Relaxed structures: Ga2SbAs

One point defect at a time was put into Ga2SbAs: As vacancy (site 1 of 3); As vacancy (site 2 of 3); Sb vacancy (site 1 of 3). The perfect cell has 36 atoms. Its lattice was held, and the atoms relaxed.

Ga2SbAs (P3m1), relaxed in PBE (VASP):
{"group": "P3m1", "cell": {"a": 4.239, "c": 20.728}, "sites": [["As", "1a", 0, 0, 0.3647], ["As", "1b", "1/3", "2/3", 0.2077], ["As", "1c", "2/3", "1/3", 0.0518], ["Ga", "1a", 0, 0, 0.0158], ["Ga", "1a", 0, 0, 0.4841], ["Ga", "1b", "1/3", "2/3", 0.3278], ["Ga", "1b", "1/3", "2/3", 0.8381], ["Ga", "1c", "2/3", "1/3", 0.1726], ["Ga", "1c", "2/3", "1/3", 0.6609], ["Sb", "1a", 0, 0, 0.8853], ["Sb", "1b", "1/3", "2/3", 0.7089], ["Sb", "1c", "2/3", "1/3", 0.5323]]}

A neutral As vacancy (site 1 of 3) in Ga2SbAs (P3m1), 36-atom cell, relaxed in PBE (VASP):
35
Lattice="0 7.3422 0 -6.3585 -3.6711 0 0 0 20.7279" pbc="T T T"
Ga -4.233 0.508 0.181
Ga -2.389 3.848 0.627
Ga -6.058 -3.484 0.654
As -2.048 1.288 1.053
As -0.059 4.964 1.052
Ga -4.257 4.667 3.114
Ga -6.352 1.098 3.524
Ga -2.145 1.1 3.524
As -6.328 -1.376 4.186
As -4.249 2.334 4.248
As -2.174 5.965 4.178
Ga -6.331 -1.322 6.696
Ga -4.248 2.413 6.746
Ga -2.166 6.02 6.69
As -4.247 -0.054 7.508
As -2.106 3.593 7.514
As -0.03 7.263 7.513
Ga -4.243 -0.034 10.002
Ga -2.117 3.633 10.011
Ga -0.01 7.303 10.011
Sb -2.125 1.19 11.03
Sb -4.242 4.867 11.023
Sb -0.001 4.861 11.031
Ga -4.234 -2.417 13.718
Ga -2.11 1.227 13.719
Ga -0.001 4.9 13.72
Sb -4.234 2.473 14.704
Sb -0.008 2.461 14.75
Sb -2.101 -1.209 14.755
Ga -4.231 2.59 17.395
Ga -0.053 2.481 17.47
Ga -2.039 6.159 17.478
Sb -4.229 0.074 18.283
Sb -2.149 3.745 18.537
Sb -6.303 -3.593 18.553

A neutral As vacancy (site 2 of 3) in Ga2SbAs (P3m1), 36-atom cell, relaxed in PBE (VASP):
35
Lattice="0 7.3422 0 -6.3585 -3.6711 0 0 0 20.7279" pbc="T T T"
Ga -4.229 -0.015 0.358
Ga -6.334 3.652 0.35
Ga -2.106 3.663 0.358
As -2.094 1.204 1.12
As -6.346 1.197 1.157
As -4.214 4.89 1.157
Ga -2.021 1.162 3.638
Ga -6.349 1.156 3.7
Ga -4.18 4.913 3.7
As -4.194 2.416 4.346
As -6.317 -1.304 4.548
As -2.033 6.116 4.548
Ga -3.805 2.192 6.752
Ga -6.336 -1.378 7.126
Ga -1.979 6.17 7.126
As -4.224 -0.05 7.71
As -2.072 3.676 7.71
Ga -0.321 0.18 9.049
Ga -4.369 0.085 10.188
Ga -2.263 3.734 10.188
Sb -4.59 -2.49 10.86
Sb -0.143 5.213 10.86
Sb -2.093 1.204 10.96
Ga -4.358 -2.443 13.564
Ga -0.068 4.988 13.564
Ga -2.127 1.223 13.657
Sb -2.211 -1.234 14.633
Sb -4.277 2.464 14.617
Sb -0.041 2.524 14.633
Ga -2.159 -1.221 17.341
Ga -4.26 2.455 17.327
Ga -0.026 2.473 17.341
Sb -0.02 0.007 18.326
Sb -4.261 0.013 18.354
Sb -2.145 3.677 18.354

A neutral Sb vacancy (site 1 of 3) in Ga2SbAs (P3m1), 36-atom cell, relaxed in PBE (VASP):
35
Lattice="0 7.3422 0 -6.3585 -3.6711 0 0 0 20.7279" pbc="T T T"
Ga -4.259 -0.01 0.289
Ga -0.037 -0.011 0.281
Ga -2.133 3.664 0.289
As -4.25 -2.455 1.06
As -2.141 1.221 1.069
As -0.012 4.891 1.066
Ga -4.195 -2.418 3.594
Ga -2.098 1.246 3.592
Ga -6.328 1.261 3.591
As -6.327 -1.198 4.339
As -2.057 -1.179 4.413
As -4.21 2.481 4.389
Ga -6.228 -1.212 6.844
Ga -4.187 2.544 6.918
Ga -1.978 -1.122 6.964
As -4.155 0.057 7.61
As -2.021 3.729 7.606
As -6.189 -3.544 7.87
Ga -4.47 -0.324 10.083
Ga -1.822 3.552 10.076
Ga -5.711 -2.858 10.503
Sb -2.133 1.057 11.025
Sb -6.274 1.528 11.029
Ga -4.518 4.677 13.143
Ga -2.294 1.14 13.694
Ga -0.16 4.799 13.668
Sb -2.418 5.941 14.484
Sb -0.078 2.303 14.576
Sb -4.41 2.417 14.645
Ga -2.256 6.036 17.203
Ga -4.334 2.413 17.32
Ga -0.076 2.38 17.275
Sb -4.324 -0.06 18.286
Sb -0.126 -0.066 18.272
Sb -2.196 3.625 18.287
